Relaxed structures: RuPdP

In RuPdP, one Pd atom in 8 was replaced by Co, Pt or Au. All runs used one cell of 24 atoms, in which the atoms and the lattice relaxed.

Co substituting for Pd in RuPdP (F-43m), 1 in 8, relaxed in r2SCAN (VASP):
{"group": "F-43m", "cell": {"a": 11.069}, "sites": [["Co", "4d", 0.25, 0.25, 0.75], ["P", "16e", 0.1246, 0.1246, 0.1246], ["P", "16e", 0.1316, 0.1316, 0.6316], ["Pd", "4c", 0.25, 0.25, 0.25], ["Pd", "24f", 0, 0, 0.2512], ["Ru", "4a", 0, 0, 0], ["Ru", "4b", 0, 0, 0.5], ["Ru", "24g", 0.0011, 0.25, 0.75]]}

Co substituting for Pd in RuPdP (F-43m), 1 in 8, relaxed in PBEsol (VASP):
{"group": "F-43m", "cell": {"a": 11.011}, "sites": [["Co", "4d", 0.25, 0.25, 0.75], ["P", "16e", 0.1246, 0.1246, 0.1246], ["P", "16e", 0.1312, 0.1312, 0.6312], ["Pd", "4c", 0.25, 0.25, 0.25], ["Pd", "24f", 0, 0, 0.2512], ["Ru", "4a", 0, 0, 0], ["Ru", "4b", 0, 0, 0.5], ["Ru", "24g", 0.0007, 0.25, 0.75]]}

Pt substituting for Pd in RuPdP (F-43m), 1 in 8, relaxed in r2SCAN (VASP):
{"group": "F-43m", "cell": {"a": 11.127}, "sites": [["P", "16e", 0.125, 0.125, 0.125], ["P", "16e", 0.1253, 0.1253, 0.6253], ["Pd", "4c", 0.25, 0.25, 0.25], ["Pd", "24f", 0, 0, 0.2502], ["Pt", "4d", 0.25, 0.25, 0.75], ["Ru", "4a", 0, 0, 0], ["Ru", "4b", 0, 0, 0.5], ["Ru", "24g", 0.0004, 0.25, 0.25]]}

Pt substituting for Pd in RuPdP (F-43m), 1 in 8, relaxed in PBEsol (VASP):
{"group": "F-43m", "cell": {"a": 11.068}, "sites": [["P", "16e", 0.125, 0.125, 0.125], ["P", "16e", 0.1252, 0.1252, 0.6252], ["Pd", "4c", 0.25, 0.25, 0.25], ["Pd", "24f", 0, 0, 0.2502], ["Pt", "4d", 0.25, 0.25, 0.75], ["Ru", "4a", 0, 0, 0], ["Ru", "4b", 0, 0, 0.5], ["Ru", "24g", 0.0005, 0.25, 0.25]]}

Au substituting for Pd in RuPdP (F-43m), 1 in 8, relaxed in r2SCAN (VASP):
{"group": "F-43m", "cell": {"a": 11.153}, "sites": [["Au", "4d", 0.25, 0.25, 0.75], ["P", "16e", 0.1219, 0.1219, 0.6219], ["P", "16e", 0.1252, 0.1252, 0.1252], ["Pd", "4c", 0.25, 0.25, 0.25], ["Pd", "24f", 0, 0, 0.2495], ["Ru", "4a", 0, 0, 0], ["Ru", "4b", 0, 0, 0.5], ["Ru", "24g", 0.0006, 0.25, 0.75]]}

Au substituting for Pd in RuPdP (F-43m), 1 in 8, relaxed in PBEsol (VASP):
{"group": "F-43m", "cell": {"a": 11.091}, "sites": [["Au", "4d", 0.25, 0.25, 0.75], ["P", "16e", 0.1219, 0.1219, 0.6219], ["P", "16e", 0.1252, 0.1252, 0.1252], ["Pd", "4c", 0.25, 0.25, 0.25], ["Pd", "24f", 0, 0, 0.2494], ["Ru", "4a", 0, 0, 0], ["Ru", "4b", 0, 0, 0.5], ["Ru", "24g", 0.0007, 0.25, 0.75]]}
